Computed properties of Zr3C2 (C2/m)

This crystal was modelled from Ti3C2 (C2/m) by replacing Ti by Zr.

Method
The geometry is from r2SCAN (our DFT code, 500 eV cutoff) under symmetry constraints. Values from PBEsol (our DFT code) and the machine-learned potential PET-MAD-S 1.6 follow a separate relaxation.

Computing times, on virtual CPUs of a shared AMD EPYC server
Method | k-points | One run
r2SCAN (our DFT code) | 7×7×6 | 85 s on 1 CPU
PBEsol (our DFT code) | 7×7×6 | 42 s on 1 CPU
SCAN (VASP) | 7×7×6 | not given
HSE06 (our DFT code) | 7×7×6 | 58 s on 6 CPUs
HISS+SOC (our DFT code) | 7×7×6 | 3.8 min on 16 CPUs
PET-MAD-S 1.6 | n/a | under 1 s on 1 CPU
One run is the wall time to compute the 10-atom cell from scratch, at fixed geometry with those k-points, plus any analysis of its bands, orbitals and charges, which differs between methods.

The formation energy's elemental references include diamond-cubic C. The resistivity is only the part that phonons cause in a perfect, ordered crystal, by the Boltzmann equation with harmonic phonons and no thermal expansion. In tests, half of 74 compounds measured 1.1 to 2 times r2SCAN's value, or 1.2 to 2.1 times PBEsol's, in part from their defects. A quarter measured more, carbides often several times as much, and a few about a third less than was computed. The mean over directions is the inverse of the mean conductivity, and is near a polycrystal's value.

Structure
The crystal is monoclinic (C2/m). Its primitive cell in fractional coordinates:
a, b, c = 5.776, 5.776, 5.785 Å; α, β, γ = 99.74°, 99.74°, 119.9°
C 0 0 0
C 0.5 0.5 0.5
C 0.6657 0.3343 0
C 0.3343 0.6657 0
Zr 0.2647 0.2647 0.7566
Zr 0.7353 0.7353 0.2434
Zr 0.9076 0.5873 0.7661
Zr 0.0924 0.4127 0.2339
Zr 0.4127 0.0924 0.2339
Zr 0.5873 0.9076 0.7661

Stability
At 0 K, r2SCAN finds no imaginary vibration in a supercell of 80 atoms.

Properties
Property | r2SCAN | PBEsol | PET-MAD-S 1.6
Formation energy (eV/atom) | −0.938 | −0.840 | −0.914
Volume per atom (Å³) | 15.75 | 15.30 | 15.97
Resistivity from phonons at 300 K (mean over directions), in μΩ cm | 22.8 | 21.1 | n/a
Bulk modulus (GPa) | n/a | 166 | 135

It has no band gap in r2SCAN, and the states at the Fermi level are mainly Zr d. It has none in HSE06 or HISS+SOC either.